Zr3Ni3Sb4 (I-43d)

The starting structure is Materials Project mp-17926.

VASP relaxed the atoms and the lattice in PBE, with PBE PAW potentials (Ni_pv, Zr_sv, Sb), a 520 eV cutoff, Gaussian smearing of 0.1 eV and 4×4×4 k-points along the computed cell's own vectors. The spins are collinear and spin–orbit coupling is left out, so no moment has an orbital part. An atom's moment is the part within a sphere round it, so the atoms' moments needn't add up to the cell's.

Computing times, on virtual CPUs of a shared Intel Xeon server
Method | k-points | Work | Runs | Total CPU time
PBE (VASP) | 4×4×4 | 1 cell of 20 atoms, relaxed | 4 | 2.4 h
A total includes any relaxation, mostly from another method's geometry, and further runs for band edges, spin states, other properties or references, whose cells and meshes can differ.

The PBE formation energy is against the pure elements, each relaxed by the same method, and has no fitted corrections. In a test on known compounds, such values lay typically 0.05 eV per atom from measured enthalpies, and over 0.18 in one case of ten. It doesn't show whether the crystal is stable against other compounds.

The crystal is cubic (I-43d). Its 20-atom cell in fractional coordinates:
a, b, c = 7.902, 7.902, 7.902 Å; α, β, γ = 109.47°, 109.47°, 109.47°
Ni 0.875 0.25 0.125
Ni 0.375 0.625 0.75
Ni 0.625 0.75 0.375
Ni 0.75 0.375 0.625
Ni 0.25 0.125 0.875
Ni 0.125 0.875 0.25
Zr 0.625 0.375 0.25
Zr 0.375 0.25 0.625
Zr 0.125 0.75 0.875
Zr 0.75 0.875 0.125
Zr 0.25 0.625 0.375
Zr 0.875 0.125 0.75
Sb 0.5 0 0.8344
Sb 0.1656 0.1656 0.1656
Sb 0.8344 0.5 0
Sb 0 0.8344 0.5
Sb 0.3344 0.5 0
Sb 0 0.3344 0.5
Sb 0.5 0 0.3344
Sb 0.6656 0.6656 0.6656

Spin moments in μB, in the same order of atoms:
PBE: 0.00 0.00 0.00 0.00 0.00 0.00 0.00 0.00 0.00 0.00 0.00 0.00 0.00 0.00 0.00 0.00 0.00 0.00 0.00 0.00

Net spin moment of the 20-atom cell: PBE gives 0.00 μB
Formation energy: PBE gives −0.661 eV/atom
Volume: PBE gives 18.99 Å³ per atom

In PBE the state given has no atom with a moment of 0.1 μB or more, and a gap at the computed k-points. Its spins started with sizes of 1.5 μB on Ni. The crystal was first relaxed from a start with parallel spins, and two other patterns of signs were then tried at that geometry. Both ended with much the same moments as the first. An order that wasn't tried may lie lower. The relaxation kept the symmetry of the atoms and their starting spins. Any distortions of under 0.02 Å were then averaged out.

The measured lattice constant a is 9.0617 Å at 295 K (Wang et al., 1999; one of 2 reports), while PBE gives 9.124 Å.